Relaxed structures: Sb4S3SeTe2

In Sb4S3SeTe2, every Sb atom was replaced by In or Bi. Each began in the structure of Sb4S3SeTe2, and the atoms and the lattice relaxed within its symmetry.

Sb4S3SeTe2 (R3m), relaxed in r2SCAN+D3(BJ) (our DFT code):
{"group": "R3m", "cell": {"a": 4.044, "c": 57.754}, "sites": [["S", "3a", 0, 0, 0.61], ["S", "3a", 0, 0, 0.8966], ["S", "3a", 0, 0, 0.9967], ["Sb", "3a", 0, 0, 0.2072], ["Sb", "3a", 0, 0, 0.2996], ["Sb", "3a", 0, 0, 0.6929], ["Sb", "3a", 0, 0, 0.8017], ["Se", "3a", 0, 0, 0.3865], ["Te", "3a", 0, 0, 0.1039], ["Te", "3a", 0, 0, 0.5048]]}

Sb4S3SeTe2 (R3m), relaxed in r2SCAN+rVV10 (our DFT code):
{"group": "R3m", "cell": {"a": 4.049, "c": 57.809}, "sites": [["S", "3a", 0, 0, 0.0033], ["S", "3a", 0, 0, 0.1033], ["S", "3a", 0, 0, 0.3901], ["Sb", "3a", 0, 0, 0.1983], ["Sb", "3a", 0, 0, 0.3071], ["Sb", "3a", 0, 0, 0.7004], ["Sb", "3a", 0, 0, 0.7928], ["Se", "3a", 0, 0, 0.6135], ["Te", "3a", 0, 0, 0.4952], ["Te", "3a", 0, 0, 0.8961]]}

Sb4S3SeTe2 (R3m), relaxed in HSE06+D3(BJ) (our DFT code):
{"group": "R3m", "cell": {"a": 3.984, "c": 55.944}, "sites": [["S", "3a", 0, 0, 0.6091], ["S", "3a", 0, 0, 0.8976], ["S", "3a", 0, 0, 0.9971], ["Sb", "3a", 0, 0, 0.2075], ["Sb", "3a", 0, 0, 0.2994], ["Sb", "3a", 0, 0, 0.6938], ["Sb", "3a", 0, 0, 0.8007], ["Se", "3a", 0, 0, 0.3882], ["Te", "3a", 0, 0, 0.1021], ["Te", "3a", 0, 0, 0.5045]]}

Sb4S3SeTe2 (R3m), relaxed in LDA (CP2K):
{"group": "R3m", "cell": {"a": 4.029, "c": 55.118}, "sites": [["S", "3a", 0, 0, 0.6068], ["S", "3a", 0, 0, 0.9005], ["S", "3a", 0, 0, 0.9961], ["Sb", "3a", 0, 0, 0.2094], ["Sb", "3a", 0, 0, 0.2981], ["Sb", "3a", 0, 0, 0.693], ["Sb", "3a", 0, 0, 0.8009], ["Se", "3a", 0, 0, 0.388], ["Te", "3a", 0, 0, 0.1015], ["Te", "3a", 0, 0, 0.5057]]}

In4S3SeTe2 (R3m), unstable to distortion according to a learned potential, relaxed in rVV10 (our DFT code):
{"group": "R3m", "cell": {"a": 4.036, "c": 56.594}, "sites": [["In", "3a", 0, 0, 0.1981], ["In", "3a", 0, 0, 0.3063], ["In", "3a", 0, 0, 0.7022], ["In", "3a", 0, 0, 0.7905], ["S", "3a", 0, 0, 0.004], ["S", "3a", 0, 0, 0.1032], ["S", "3a", 0, 0, 0.3894], ["Se", "3a", 0, 0, 0.6151], ["Te", "3a", 0, 0, 0.4955], ["Te", "3a", 0, 0, 0.8956]]}

In4S3SeTe2 (R3m), unstable to distortion according to a learned potential, relaxed in r2SCAN+rVV10 (our DFT code):
{"group": "R3m", "cell": {"a": 3.954, "c": 56.806}, "sites": [["In", "3a", 0, 0, 0.2082], ["In", "3a", 0, 0, 0.2986], ["In", "3a", 0, 0, 0.6932], ["In", "3a", 0, 0, 0.8028], ["S", "3a", 0, 0, 0.6118], ["S", "3a", 0, 0, 0.8951], ["S", "3a", 0, 0, 0.9961], ["Se", "3a", 0, 0, 0.3835], ["Te", "3a", 0, 0, 0.1062], ["Te", "3a", 0, 0, 0.5044]]}

In4S3SeTe2 (R3m), unstable to distortion according to a learned potential, relaxed in HSE06+D3(BJ) (our DFT code):
{"group": "R3m", "cell": {"a": 3.913, "c": 54.974}, "sites": [["In", "3a", 0, 0, 0.2084], ["In", "3a", 0, 0, 0.2982], ["In", "3a", 0, 0, 0.6942], ["In", "3a", 0, 0, 0.8017], ["S", "3a", 0, 0, 0.6111], ["S", "3a", 0, 0, 0.8958], ["S", "3a", 0, 0, 0.9965], ["Se", "3a", 0, 0, 0.3852], ["Te", "3a", 0, 0, 0.1047], ["Te", "3a", 0, 0, 0.5042]]}

In4S3SeTe2 (R3m), unstable to distortion according to a learned potential, relaxed in LDA (CP2K):
{"group": "R3m", "cell": {"a": 3.919, "c": 55.006}, "sites": [["In", "3a", 0, 0, 0.2095], ["In", "3a", 0, 0, 0.2978], ["In", "3a", 0, 0, 0.6932], ["In", "3a", 0, 0, 0.8025], ["S", "3a", 0, 0, 0.6101], ["S", "3a", 0, 0, 0.8972], ["S", "3a", 0, 0, 0.9957], ["Se", "3a", 0, 0, 0.3846], ["Te", "3a", 0, 0, 0.1047], ["Te", "3a", 0, 0, 0.5048]]}

Bi4S3SeTe2 (R3m), relaxed in rVV10 (our DFT code):
{"group": "R3m", "cell": {"a": 4.245, "c": 57.956}, "sites": [["Bi", "3a", 0, 0, 0.1997], ["Bi", "3a", 0, 0, 0.3059], ["Bi", "3a", 0, 0, 0.7018], ["Bi", "3a", 0, 0, 0.7911], ["S", "3a", 0, 0, 0.0033], ["S", "3a", 0, 0, 0.101], ["S", "3a", 0, 0, 0.3919], ["Se", "3a", 0, 0, 0.6117], ["Te", "3a", 0, 0, 0.4952], ["Te", "3a", 0, 0, 0.8983]]}

Bi4S3SeTe2 (R3m), relaxed in r2SCAN+rVV10 (our DFT code):
{"group": "R3m", "cell": {"a": 4.164, "c": 58.469}, "sites": [["Bi", "3a", 0, 0, 0.1989], ["Bi", "3a", 0, 0, 0.3064], ["Bi", "3a", 0, 0, 0.7011], ["Bi", "3a", 0, 0, 0.7922], ["S", "3a", 0, 0, 0.0033], ["S", "3a", 0, 0, 0.1026], ["S", "3a", 0, 0, 0.3906], ["Se", "3a", 0, 0, 0.613], ["Te", "3a", 0, 0, 0.4953], ["Te", "3a", 0, 0, 0.8967]]}

Bi4S3SeTe2 (R3m), relaxed in HSE06+D3(BJ) (our DFT code):
{"group": "R3m", "cell": {"a": 4.104, "c": 56.482}, "sites": [["Bi", "3a", 0, 0, 0.1999], ["Bi", "3a", 0, 0, 0.3055], ["Bi", "3a", 0, 0, 0.7013], ["Bi", "3a", 0, 0, 0.7918], ["S", "3a", 0, 0, 0.0029], ["S", "3a", 0, 0, 0.1016], ["S", "3a", 0, 0, 0.3915], ["Se", "3a", 0, 0, 0.6111], ["Te", "3a", 0, 0, 0.4957], ["Te", "3a", 0, 0, 0.8986]]}

Bi4S3SeTe2 (R3m), relaxed in LDA (CP2K):
{"group": "R3m", "cell": {"a": 4.136, "c": 55.758}, "sites": [["Bi", "3a", 0, 0, 0.2095], ["Bi", "3a", 0, 0, 0.2978], ["Bi", "3a", 0, 0, 0.6939], ["Bi", "3a", 0, 0, 0.8002], ["S", "3a", 0, 0, 0.6066], ["S", "3a", 0, 0, 0.9008], ["S", "3a", 0, 0, 0.9964], ["Se", "3a", 0, 0, 0.3889], ["Te", "3a", 0, 0, 0.1008], ["Te", "3a", 0, 0, 0.5053]]}

In4S3SeTe2 (R3m), held on the lattice of Sb4S3SeTe2, relaxed in r2SCAN+D3(BJ) (our DFT code):
{"group": "R3m", "cell": {"a": 4.041, "c": 57.811}, "sites": [["In", "3a", 0, 0, 0.2074], ["In", "3a", 0, 0, 0.2991], ["In", "3a", 0, 0, 0.6927], ["In", "3a", 0, 0, 0.8033], ["S", "3a", 0, 0, 0.6134], ["S", "3a", 0, 0, 0.8933], ["S", "3a", 0, 0, 0.996], ["Se", "3a", 0, 0, 0.3818], ["Te", "3a", 0, 0, 0.1083], ["Te", "3a", 0, 0, 0.5045]]}

In4S3SeTe2 (R3m), held on the lattice of Sb4S3SeTe2, relaxed in rVV10 (our DFT code):
{"group": "R3m", "cell": {"a": 4.135, "c": 57.497}, "sites": [["In", "3a", 0, 0, 0.209], ["In", "3a", 0, 0, 0.2982], ["In", "3a", 0, 0, 0.6933], ["In", "3a", 0, 0, 0.8023], ["S", "3a", 0, 0, 0.6118], ["S", "3a", 0, 0, 0.8954], ["S", "3a", 0, 0, 0.9959], ["Se", "3a", 0, 0, 0.3834], ["Te", "3a", 0, 0, 0.1061], ["Te", "3a", 0, 0, 0.5045]]}

In4S3SeTe2 (R3m), held on the lattice of Sb4S3SeTe2, relaxed in r2SCAN+rVV10 (our DFT code):
{"group": "R3m", "cell": {"a": 4.046, "c": 57.866}, "sites": [["In", "3a", 0, 0, 0.1966], ["In", "3a", 0, 0, 0.3073], ["In", "3a", 0, 0, 0.7009], ["In", "3a", 0, 0, 0.7926], ["S", "3a", 0, 0, 0.0039], ["S", "3a", 0, 0, 0.1067], ["S", "3a", 0, 0, 0.3865], ["Se", "3a", 0, 0, 0.6182], ["Te", "3a", 0, 0, 0.4955], ["Te", "3a", 0, 0, 0.8917]]}

In4S3SeTe2 (R3m), held on the lattice of Sb4S3SeTe2, relaxed in HSE06+D3(BJ) (our DFT code):
{"group": "R3m", "cell": {"a": 3.981, "c": 56.028}, "sites": [["In", "3a", 0, 0, 0.2075], ["In", "3a", 0, 0, 0.299], ["In", "3a", 0, 0, 0.6941], ["In", "3a", 0, 0, 0.8018], ["S", "3a", 0, 0, 0.6128], ["S", "3a", 0, 0, 0.894], ["S", "3a", 0, 0, 0.9968], ["Se", "3a", 0, 0, 0.3841], ["Te", "3a", 0, 0, 0.1061], ["Te", "3a", 0, 0, 0.5039]]}

In4S3SeTe2 (R3m), held on the lattice of Sb4S3SeTe2, relaxed in LDA (CP2K):
{"group": "R3m", "cell": {"a": 4.026, "c": 55.245}, "sites": [["In", "3a", 0, 0, 0.1969], ["In", "3a", 0, 0, 0.3073], ["In", "3a", 0, 0, 0.7024], ["In", "3a", 0, 0, 0.7905], ["S", "3a", 0, 0, 0.0047], ["S", "3a", 0, 0, 0.1037], ["S", "3a", 0, 0, 0.3892], ["Se", "3a", 0, 0, 0.6169], ["Te", "3a", 0, 0, 0.4948], ["Te", "3a", 0, 0, 0.8935]]}
